Relaxed structures: Ta3B4

Films of Ta3B4 with (010) faces were cut to different thicknesses. Each has the bulk's composition, and bare surfaces. The in-plane lattice was held at the bulk's, and all atoms relaxed.

Ta3B4 (Immm), relaxed in PBE (CP2K):
{"group": "Immm", "cell": {"a": 3.135, "b": 3.291, "c": 14.026}, "sites": [["B", "4i", 0, 0, 0.4358], ["B", "4j", 0, 0.5, 0.1332], ["Ta", "2a", 0, 0, 0], ["Ta", "4j", 0, 0.5, 0.3149]]}

The (010) surface of Ta3B4 (Immm), 4.9 Å film, relaxed in PBEsol (VASP):
21
Lattice="13.9812 0 0 0 3.1261 0 0 0 16.2725" pbc="T T F"
B 0.887 1.563 6.521
B 13.094 1.563 6.521
B 1.77 0 6.623
Ta 4.421 0 6.571
Ta 9.561 0 6.571
B 12.211 0 6.623
Ta 6.991 1.563 6.636
Ta 0 0 8.136
B 6.095 0 8.136
B 7.887 0 8.136
Ta 2.644 1.563 8.136
B 5.094 1.563 8.136
B 8.887 1.563 8.136
Ta 11.337 1.563 8.136
B 1.77 0 9.65
B 12.211 0 9.65
Ta 6.991 1.563 9.636
Ta 4.421 0 9.701
Ta 9.561 0 9.701
B 0.887 1.563 9.752
B 13.094 1.563 9.752

The (010) surface of Ta3B4 (Immm), 4.9 Å film, relaxed in PBE (CP2K):
21
Lattice="14.0263 0 0 0 3.1357 0 0 0 16.2725" pbc="T T F"
B 0.888 1.568 6.512
B 13.138 1.568 6.512
B 1.77 0 6.617
Ta 4.437 0 6.56
Ta 9.589 0 6.56
B 12.257 0 6.617
Ta 7.013 1.568 6.624
Ta 0 0 8.136
B 6.116 0 8.136
B 7.911 0 8.136
Ta 2.644 1.568 8.136
B 5.108 1.568 8.136
B 8.918 1.568 8.136
Ta 11.382 1.568 8.136
Ta 7.013 1.568 9.648
B 1.77 0 9.655
Ta 4.437 0 9.712
Ta 9.589 0 9.712
B 12.257 0 9.655
B 0.888 1.568 9.761
B 13.138 1.568 9.761

The (010) surface of Ta3B4 (Immm), 6.5 Å film, relaxed in PBEsol (VASP):
28
Lattice="13.9812 0 0 0 3.1261 0 0 0 17.9087" pbc="T T F"
B 0.877 1.563 6.485
B 13.104 1.563 6.485
B 1.75 0 6.606
Ta 4.435 0 6.574
Ta 9.546 0 6.574
B 12.232 0 6.606
Ta 6.991 1.563 6.636
B 6.09 0 8.133
B 7.891 0 8.133
Ta 2.608 1.563 8.089
B 5.119 1.563 8.136
B 8.862 1.563 8.136
Ta 11.373 1.563 8.089
Ta 0 0 8.179
Ta 6.991 1.563 9.729
B 1.872 0 9.772
Ta 4.382 0 9.82
Ta 9.599 0 9.82
B 12.11 0 9.772
B 0.901 1.563 9.775
B 13.081 1.563 9.775
Ta 0 0 11.273
Ta 2.556 1.563 11.335
B 5.241 1.563 11.303
B 8.74 1.563 11.303
Ta 11.425 1.563 11.335
B 6.113 0 11.423
B 7.868 0 11.423

The (010) surface of Ta3B4 (Immm), 6.5 Å film, relaxed in PBE (CP2K):
28
Lattice="14.0263 0 0 0 3.1357 0 0 0 17.9087" pbc="T T F"
B 0.876 1.568 6.478
B 13.15 1.568 6.478
B 1.747 0 6.604
Ta 4.45 0 6.555
Ta 9.576 0 6.555
B 12.279 0 6.604
Ta 7.013 1.568 6.613
B 6.111 0 8.123
B 7.916 0 8.123
Ta 2.612 1.568 8.085
B 5.136 1.568 8.127
B 8.89 1.568 8.127
Ta 11.415 1.568 8.085
Ta 0 0 8.186
Ta 7.013 1.568 9.723
B 1.877 0 9.782
Ta 4.402 0 9.824
Ta 9.625 0 9.824
B 12.149 0 9.782
B 0.902 1.568 9.786
B 13.124 1.568 9.786
Ta 0 0 11.296
B 5.266 1.568 11.304
B 8.76 1.568 11.304
B 6.137 0 11.431
B 7.889 0 11.431
Ta 2.563 1.568 11.354
Ta 11.463 1.568 11.354

The (010) surface of Ta3B4 (Immm), 8.2 Å film, relaxed in PBEsol (VASP):
35
Lattice="13.9812 0 0 0 3.1261 0 0 0 19.545" pbc="T T F"
B 0.877 1.564 6.489
B 13.104 1.564 6.489
B 1.75 0 6.609
Ta 4.439 0 6.561
Ta 9.542 0 6.561
B 12.231 0 6.609
Ta 6.991 1.563 6.628
B 6.096 0 8.126
B 7.885 0 8.126
Ta 2.606 1.564 8.097
B 5.111 1.563 8.129
B 8.87 1.563 8.129
Ta 11.375 1.564 8.097
Ta 0 0 8.202
B 1.857 0 9.772
Ta 4.401 0 9.772
Ta 9.58 0 9.772
B 12.124 0 9.772
B 0.907 1.564 9.772
Ta 6.991 1.564 9.772
B 13.074 1.564 9.772
Ta 0 0 11.343
B 6.096 0 11.419
B 7.885 0 11.419
Ta 2.606 1.563 11.448
B 5.111 1.564 11.416
B 8.87 1.564 11.416
Ta 11.375 1.563 11.448
B 1.75 0 12.936
B 12.231 0 12.936
Ta 6.991 1.564 12.917
Ta 4.439 0 12.984
Ta 9.542 0 12.984
B 0.877 1.563 13.056
B 13.104 1.563 13.056

The (010) surface of Ta3B4 (Immm), 8.2 Å film, relaxed in PBE (CP2K):
35
Lattice="14.0263 0 0 0 3.1357 0 0 0 19.545" pbc="T T F"
Ta 4.457 0 6.541
Ta 9.569 0 6.541
B 0.876 1.568 6.471
B 13.15 1.568 6.471
B 1.747 0 6.598
B 12.279 0 6.598
Ta 7.013 1.568 6.609
B 6.117 0 8.118
B 7.909 0 8.118
Ta 2.61 1.568 8.083
B 5.13 1.568 8.122
B 8.896 1.568 8.122
Ta 11.417 1.568 8.083
Ta 0 0 8.198
B 1.861 0 9.772
Ta 4.416 0 9.772
Ta 9.61 0 9.772
B 12.166 0 9.772
B 0.909 1.568 9.772
Ta 7.013 1.568 9.772
B 13.118 1.568 9.772
Ta 0 0 11.347
B 6.117 0 11.427
B 7.909 0 11.427
B 5.13 1.568 11.423
B 8.896 1.568 11.423
Ta 2.61 1.568 11.462
Ta 11.417 1.568 11.462
B 1.747 0 12.947
B 12.279 0 12.947
Ta 7.013 1.568 12.936
Ta 4.457 0 13.004
Ta 9.569 0 13.004
B 0.876 1.568 13.074
B 13.15 1.568 13.074
